Relaxed structures: ScAlN2

The crystal structure of ScAlN2 was changed from P-3m1 to I41/amd or Pna21. The composition was held, and the atoms and the lattice relaxed within each structure's symmetry.

ScAlN2 (P-3m1), relaxed in PBE (VASP):
{"group": "P-3m1", "cell": {"a": 3.046, "c": 14.932}, "sites": [["Al", "1a", 0, 0, 0], ["Al", "2d", "1/3", "2/3", 0.1564], ["N", "2c", 0, 0, 0.232], ["N", "2d", "1/3", "2/3", 0.4108], ["N", "2d", "1/3", "2/3", 0.9221], ["Sc", "1b", 0, 0, 0.5], ["Sc", "2d", "1/3", "2/3", 0.6784]]}
